Relaxed structures: Ga8P6AsSb

The amount of N in Ga8P6AsSb was varied, by putting it in place of one P atom (site 3 of 3) in cells of 48, 32 and 16 atoms. In each cell the atoms and the lattice relaxed.

Ga8P6AsSb (Amm2), relaxed in LDA (GPAW):
{"group": "Amm2", "cell": {"a": 7.827, "b": 7.833, "c": 11.067}, "sites": [["As", "2a", 0, 0, 0.3746], ["Ga", "4c", 0.2381, 0, 0.509], ["Ga", "4c", 0.2495, 0, 0.9992], ["Ga", "4d", 0, 0.2468, 0.75], ["Ga", "4e", 0.5, 0.2359, 0.742], ["P", "2a", 0, 0, 0.875], ["P", "2b", 0.5, 0, 0.8746], ["P", "8f", 0.2464, 0.2495, 0.1251], ["Sb", "2b", 0.5, 0, 0.375]]}

Ga8P6AsSb (Amm2), relaxed in r2SCAN+rVV10+SOC (our DFT code):
{"group": "Amm2", "cell": {"a": 7.841, "b": 7.847, "c": 11.09}, "sites": [["As", "2a", 0, 0, 0.3747], ["Ga", "4c", 0.2371, 0, 0.5097], ["Ga", "4c", 0.2495, 0, 0.9991], ["Ga", "4d", 0, 0.2467, 0.7501], ["Ga", "4e", 0.5, 0.2349, 0.7414], ["P", "2a", 0, 0, 0.875], ["P", "2b", 0.5, 0, 0.8743], ["P", "8f", 0.2462, 0.2498, 0.1251], ["Sb", "2b", 0.5, 0, 0.375]]}

Ga8P6AsSb (Amm2), relaxed in HSE06 (our DFT code):
{"group": "Amm2", "cell": {"a": 7.885, "b": 7.889, "c": 11.153}, "sites": [["As", "2a", 0, 0, 0.3748], ["Ga", "4c", 0.2374, 0, 0.5096], ["Ga", "4c", 0.2494, 0, 0.9991], ["Ga", "4d", 0, 0.2466, 0.7499], ["Ga", "4e", 0.5, 0.235, 0.7415], ["P", "2a", 0, 0, 0.875], ["P", "2b", 0.5, 0, 0.8743], ["P", "8f", 0.2463, 0.2499, 0.1252], ["Sb", "2b", 0.5, 0, 0.375]]}

N substituting for P (site 3 of 3) in Ga8P6AsSb (Amm2), 5.56% N, relaxed in r2SCAN (our DFT code):
{"group": "C2", "cell": {"a": 17.461, "b": 11.051, "c": 11.049, "beta": 108.37}, "sites": [["As", "2a", 0, 0.0413, 0], ["As", "4c", 0.1663, 0.5411, 0.3339], ["Ga", "4c", 0.0687, 0.9266, 0.637], ["Ga", "4c", 0.0737, 0.1491, 0.4275], ["Ga", "4c", 0.0795, 0.1766, 0.9216], ["Ga", "4c", 0.0816, 0.4149, 0.1671], ["Ga", "4c", 0.0834, 0.6683, 0.914], ["Ga", "4c", 0.085, 0.9174, 0.1705], ["Ga", "4c", 0.0875, 0.6771, 0.4125], ["Ga", "4c", 0.0892, 0.4071, 0.6782], ["Ga", "4c", 0.2454, 0.6758, 0.2532], ["Ga", "4c", 0.2466, 0.4077, 0.9935], ["Ga", "4c", 0.2491, 0.4126, 0.5017], ["Ga", "4c", 0.2499, 0.1688, 0.2537], ["N", "2b", 0, 0.0401, 0.5], ["P", "2a", 0, 0.5419, 0], ["P", "4c", 0.001, 0.2862, 0.2534], ["P", "4c", 0.0012, 0.7977, 0.2543], ["P", "4c", 0.1646, 0.7973, 0.5803], ["P", "4c", 0.1647, 0.2857, 0.5814], ["P", "4c", 0.1649, 0.7921, 0.0841], ["P", "4c", 0.1654, 0.2922, 0.0861], ["P", "4c", 0.1657, 0.0409, 0.3385], ["P", "4c", 0.1687, 0.5413, 0.8343], ["Sb", "2b", 0, 0.5408, 0.5], ["Sb", "4c", 0.1637, 0.0414, 0.8278]]}

N substituting for P (site 3 of 3) in Ga8P6AsSb (Amm2), 5.56% N, relaxed in PBEsol (our DFT code):
{"group": "C2", "cell": {"a": 17.416, "b": 11.023, "c": 11.022, "beta": 108.36}, "sites": [["As", "2a", 0, 0.0411, 0], ["As", "4c", 0.1664, 0.5409, 0.334], ["Ga", "4c", 0.0686, 0.9267, 0.6368], ["Ga", "4c", 0.0735, 0.1487, 0.4277], ["Ga", "4c", 0.0795, 0.177, 0.9217], ["Ga", "4c", 0.0815, 0.4148, 0.1671], ["Ga", "4c", 0.0833, 0.6684, 0.9138], ["Ga", "4c", 0.0851, 0.9175, 0.1708], ["Ga", "4c", 0.0875, 0.6774, 0.4125], ["Ga", "4c", 0.0893, 0.4068, 0.6784], ["Ga", "4c", 0.2454, 0.6761, 0.2532], ["Ga", "4c", 0.2466, 0.4075, 0.9934], ["Ga", "4c", 0.2491, 0.4123, 0.5019], ["Ga", "4c", 0.2499, 0.1689, 0.2539], ["N", "2b", 0, 0.0403, 0.5], ["P", "2a", 0, 0.5419, 0], ["P", "4c", 0.0009, 0.7979, 0.2543], ["P", "4c", 0.0012, 0.2859, 0.2538], ["P", "4c", 0.1645, 0.2854, 0.581], ["P", "4c", 0.1646, 0.7975, 0.5807], ["P", "4c", 0.1647, 0.7922, 0.0839], ["P", "4c", 0.1654, 0.2922, 0.0864], ["P", "4c", 0.1657, 0.041, 0.3388], ["P", "4c", 0.1688, 0.5415, 0.8343], ["Sb", "2b", 0, 0.5407, 0.5], ["Sb", "4c", 0.1637, 0.0414, 0.8278]]}

N substituting for P (site 3 of 3) in Ga8P6AsSb (Amm2), 5.56% N, relaxed in HSE06 (our DFT code):
{"group": "C2", "cell": {"a": 17.495, "b": 11.072, "c": 11.074, "beta": 108.36}, "sites": [["As", "2a", 0, 0.0412, 0], ["As", "4c", 0.1663, 0.541, 0.3339], ["Ga", "4c", 0.0686, 0.927, 0.6368], ["Ga", "4c", 0.0735, 0.1487, 0.4276], ["Ga", "4c", 0.0796, 0.1766, 0.9215], ["Ga", "4c", 0.0815, 0.4148, 0.1671], ["Ga", "4c", 0.0834, 0.6683, 0.9139], ["Ga", "4c", 0.085, 0.9174, 0.1706], ["Ga", "4c", 0.0874, 0.6772, 0.4126], ["Ga", "4c", 0.0892, 0.4071, 0.6781], ["Ga", "4c", 0.2455, 0.6759, 0.2532], ["Ga", "4c", 0.2467, 0.4079, 0.9936], ["Ga", "4c", 0.2492, 0.4125, 0.5018], ["Ga", "4c", 0.2499, 0.1688, 0.2538], ["N", "2b", 0, 0.0401, 0.5], ["P", "2a", 0, 0.5419, 0], ["P", "4c", 0.001, 0.286, 0.2536], ["P", "4c", 0.001, 0.7978, 0.2544], ["P", "4c", 0.1646, 0.7974, 0.5804], ["P", "4c", 0.1646, 0.2855, 0.5812], ["P", "4c", 0.1649, 0.7922, 0.084], ["P", "4c", 0.1654, 0.2922, 0.0862], ["P", "4c", 0.1656, 0.0409, 0.3386], ["P", "4c", 0.1687, 0.5414, 0.8342], ["Sb", "2b", 0, 0.5407, 0.5], ["Sb", "4c", 0.1637, 0.0414, 0.8277]]}

N substituting for P (site 3 of 3) in Ga8P6AsSb (Amm2), 8.33% N, relaxed in r2SCAN (our DFT code):
{"group": "Imm2", "cell": {"a": 7.804, "b": 15.557, "c": 10.994}, "sites": [["As", "4d", 0, 0.2505, 0.6259], ["Ga", "4c", 0.2078, 0.5, 0.2409], ["Ga", "4c", 0.2343, 0, 0.2594], ["Ga", "4d", 0, 0.1242, 0.9931], ["Ga", "4d", 0, 0.1304, 0.4914], ["Ga", "4d", 0, 0.3684, 0.4892], ["Ga", "4d", 0, 0.3893, 0.0188], ["Ga", "8e", 0.2477, 0.2471, 0.2524], ["N", "2b", 0, 0.5, 0.127], ["P", "2a", 0, 0, 0.1241], ["P", "4d", 0, 0.2505, 0.1252], ["P", "8e", 0.2444, 0.3751, 0.3679], ["P", "8e", 0.2451, 0.376, 0.8817], ["Sb", "2a", 0, 0, 0.628], ["Sb", "2b", 0, 0.5, 0.6251]]}

N substituting for P (site 3 of 3) in Ga8P6AsSb (Amm2), 8.33% N, relaxed in PBEsol (our DFT code):
{"group": "Imm2", "cell": {"a": 7.788, "b": 15.512, "c": 10.968}, "sites": [["As", "4d", 0, 0.2504, 0.6263], ["Ga", "4c", 0.207, 0.5, 0.2408], ["Ga", "4c", 0.234, 0, 0.2596], ["Ga", "4d", 0, 0.1242, 0.9928], ["Ga", "4d", 0, 0.1303, 0.491], ["Ga", "4d", 0, 0.3682, 0.4889], ["Ga", "4d", 0, 0.3895, 0.0193], ["Ga", "8e", 0.2472, 0.247, 0.2525], ["N", "2b", 0, 0.5, 0.1268], ["P", "2a", 0, 0, 0.1239], ["P", "4d", 0, 0.2505, 0.125], ["P", "8e", 0.2445, 0.376, 0.8819], ["P", "8e", 0.2446, 0.3752, 0.3676], ["Sb", "2a", 0, 0, 0.6288], ["Sb", "2b", 0, 0.5, 0.6252]]}

N substituting for P (site 3 of 3) in Ga8P6AsSb (Amm2), 8.33% N, relaxed in HSE06 (our DFT code):
{"group": "Imm2", "cell": {"a": 7.817, "b": 15.586, "c": 11.016}, "sites": [["As", "4d", 0, 0.2505, 0.626], ["Ga", "4c", 0.2076, 0.5, 0.2406], ["Ga", "4c", 0.2344, 0, 0.2594], ["Ga", "4d", 0, 0.1242, 0.9931], ["Ga", "4d", 0, 0.1303, 0.4913], ["Ga", "4d", 0, 0.3685, 0.4892], ["Ga", "4d", 0, 0.3895, 0.0192], ["Ga", "8e", 0.2475, 0.2471, 0.2525], ["N", "2b", 0, 0.5, 0.1271], ["P", "2a", 0, 0, 0.124], ["P", "4d", 0, 0.2506, 0.1251], ["P", "8e", 0.2445, 0.3752, 0.3678], ["P", "8e", 0.2448, 0.376, 0.8818], ["Sb", "2a", 0, 0, 0.6279], ["Sb", "2b", 0, 0.5, 0.6251]]}

N substituting for P (site 3 of 3) in Ga8P6AsSb (Amm2), 16.7% N, relaxed in r2SCAN (our DFT code):
16
Lattice="0 3.8676 -5.4277 0 -3.8676 -5.4277 -7.7046 0 0" pbc="T T T"
Sb -3.852 0 -6.818
As 0 0 -6.802
Ga -5.867 0 -5.318
Ga -1.838 0 -5.318
P -5.728 -1.931 -4.064
P -1.977 -1.931 -4.064
P -5.728 1.931 -4.064
P -1.977 1.931 -4.064
Ga 0 -1.926 -2.773
Ga 0 1.926 -2.773
Ga -3.852 -1.602 -2.621
Ga -3.852 1.602 -2.621
N -3.852 0 -1.355
P 0 0 -1.373
Ga -5.536 0 -0.125
Ga -2.169 0 -0.125

N substituting for P (site 3 of 3) in Ga8P6AsSb (Amm2), 16.7% N, relaxed in PBEsol (our DFT code):
16
Lattice="0 3.8608 -5.4105 0 -3.8608 -5.4105 -7.6842 0 0" pbc="T T T"
Sb -3.842 0 -6.805
As 0 0 -6.784
Ga -5.851 0 -5.3
Ga -1.834 0 -5.3
P -5.709 -1.931 -4.051
P -1.975 -1.931 -4.051
P -5.709 1.931 -4.051
P -1.975 1.931 -4.051
Ga 0 -1.92 -2.766
Ga 0 1.92 -2.766
Ga -3.842 -1.593 -2.611
Ga -3.842 1.593 -2.611
P 0 0 -1.363
N -3.842 0 -1.347
Ga -5.519 0 -0.124
Ga -2.166 0 -0.124

N substituting for P (site 3 of 3) in Ga8P6AsSb (Amm2), 16.7% N, relaxed in LDA (GPAW):
16
Lattice="0 3.8498 -5.3965 0 -3.8498 -5.3965 -7.6631 0 0" pbc="T T T"
Sb -3.832 0 -6.79
As 0 0 -6.767
Ga -5.826 0 -5.296
Ga -1.837 0 -5.296
P -5.691 -1.93 -4.041
P -1.973 -1.93 -4.041
P -5.691 1.93 -4.041
P -1.973 1.93 -4.041
Ga 0 -1.916 -2.758
Ga 0 1.916 -2.758
Ga -3.832 -1.598 -2.599
Ga -3.832 1.598 -2.599
P 0 0 -1.353
N -3.832 0 -1.339
Ga -5.503 0 -0.123
Ga -2.16 0 -0.123

N substituting for P (site 3 of 3) in Ga8P6AsSb (Amm2), 16.7% N, relaxed in r2SCAN+rVV10+SOC (our DFT code):
16
Lattice="0 3.856 -5.4079 0 -3.856 -5.4079 -7.6802 0 0" pbc="T T T"
Sb -3.84 0 -6.796
As 0 0 -6.778
Ga -5.849 0 -5.299
Ga -1.831 0 -5.299
P -5.708 -1.928 -4.049
P -1.972 -1.928 -4.049
P -5.708 1.928 -4.049
P -1.972 1.928 -4.049
Ga 0 -1.921 -2.764
Ga 0 1.921 -2.764
Ga -3.84 -1.595 -2.61
Ga -3.84 1.595 -2.61
P 0 0 -1.365
N -3.84 0 -1.349
Ga -5.517 0 -0.125
Ga -2.163 0 -0.125

N substituting for P (site 3 of 3) in Ga8P6AsSb (Amm2), 16.7% N, relaxed in HSE06 (our DFT code):
16
Lattice="0 3.8684 -5.4179 0 -3.8684 -5.4179 -7.7358 0 0" pbc="T T T"
Sb -3.868 0 -6.797
As 0 0 -6.783
Ga -5.889 0 -5.326
Ga -1.846 0 -5.326
P -5.751 -1.929 -4.056
P -1.985 -1.929 -4.056
P -5.751 1.929 -4.056
P -1.985 1.929 -4.056
Ga 0 -1.934 -2.772
Ga 0 1.934 -2.772
Ga -3.868 -1.608 -2.617
Ga -3.868 1.608 -2.617
P 0 0 -1.37
N -3.868 0 -1.349
Ga -5.556 0 -0.113
Ga -2.179 0 -0.113
